Relaxed structures: AuCd

In AuCd, every Au atom was replaced by Mg, Sc, Cu or Ag. Each began in the structure of AuCd, and the atoms and the lattice relaxed within its symmetry.

AuCd (Pm-3m), unstable to distortion according to a learned potential, relaxed in r2SCAN (our DFT code):
{"group": "Pm-3m", "cell": {"a": 3.353}, "sites": [["Au", "1b", 0.5, 0.5, 0.5], ["Cd", "1a", 0, 0, 0]]}

AuCd (Pm-3m), unstable to distortion according to a learned potential, relaxed in LDA (GPAW):
{"group": "Pm-3m", "cell": {"a": 3.282}, "sites": [["Au", "1b", 0.5, 0.5, 0.5], ["Cd", "1a", 0, 0, 0]]}

AuCd (Pm-3m), unstable to distortion according to a learned potential, relaxed in r2SCAN+rVV10 (VASP):
{"group": "Pm-3m", "cell": {"a": 3.343}, "sites": [["Au", "1b", 0.5, 0.5, 0.5], ["Cd", "1a", 0, 0, 0]]}

MgCd (Pm-3m), unstable to distortion according to a learned potential, relaxed in r2SCAN (our DFT code):
{"group": "Pm-3m", "cell": {"a": 3.471}, "sites": [["Cd", "1a", 0, 0, 0], ["Mg", "1b", 0.5, 0.5, 0.5]]}

MgCd (Pm-3m), unstable to distortion according to a learned potential, relaxed in LDA (GPAW):
{"group": "Pm-3m", "cell": {"a": 3.39}, "sites": [["Cd", "1a", 0, 0, 0], ["Mg", "1b", 0.5, 0.5, 0.5]]}

MgCd (Pm-3m), unstable to distortion according to a learned potential, relaxed in r2SCAN+rVV10 (VASP):
{"group": "Pm-3m", "cell": {"a": 3.451}, "sites": [["Cd", "1a", 0, 0, 0], ["Mg", "1b", 0.5, 0.5, 0.5]]}

ScCd (Pm-3m), relaxed in r2SCAN (our DFT code):
{"group": "Pm-3m", "cell": {"a": 3.522}, "sites": [["Cd", "1a", 0, 0, 0], ["Sc", "1b", 0.5, 0.5, 0.5]]}

ScCd (Pm-3m), relaxed in r2SCAN+rVV10 (VASP):
{"group": "Pm-3m", "cell": {"a": 3.511}, "sites": [["Cd", "1a", 0, 0, 0], ["Sc", "1b", 0.5, 0.5, 0.5]]}

CuCd (Pm-3m), unstable to distortion according to a learned potential, relaxed in r2SCAN (our DFT code):
{"group": "Pm-3m", "cell": {"a": 3.151}, "sites": [["Cd", "1a", 0, 0, 0], ["Cu", "1b", 0.5, 0.5, 0.5]]}

CuCd (Pm-3m), unstable to distortion according to a learned potential, relaxed in LDA (GPAW):
{"group": "Pm-3m", "cell": {"a": 3.083}, "sites": [["Cd", "1a", 0, 0, 0], ["Cu", "1b", 0.5, 0.5, 0.5]]}

CuCd (Pm-3m), unstable to distortion according to a learned potential, relaxed in r2SCAN+rVV10 (VASP):
{"group": "Pm-3m", "cell": {"a": 3.144}, "sites": [["Cd", "1a", 0, 0, 0], ["Cu", "1b", 0.5, 0.5, 0.5]]}

ScCd (Pm-3m), held on the lattice of AuCd, relaxed in r2SCAN (our DFT code):
{"group": "Pm-3m", "cell": {"a": 3.353}, "sites": [["Cd", "1a", 0, 0, 0], ["Sc", "1b", 0.5, 0.5, 0.5]]}

ScCd (Pm-3m), held on the lattice of AuCd, relaxed in PBEsol (our DFT code):
{"group": "Pm-3m", "cell": {"a": 3.318}, "sites": [["Cd", "1a", 0, 0, 0], ["Sc", "1b", 0.5, 0.5, 0.5]]}

ScCd (Pm-3m), held on the lattice of AuCd, relaxed in LDA (GPAW):
{"group": "Pm-3m", "cell": {"a": 3.282}, "sites": [["Cd", "1a", 0, 0, 0], ["Sc", "1b", 0.5, 0.5, 0.5]]}

ScCd (Pm-3m), held on the lattice of AuCd, relaxed in r2SCAN+rVV10 (VASP):
{"group": "Pm-3m", "cell": {"a": 3.343}, "sites": [["Cd", "1a", 0, 0, 0], ["Sc", "1b", 0.5, 0.5, 0.5]]}
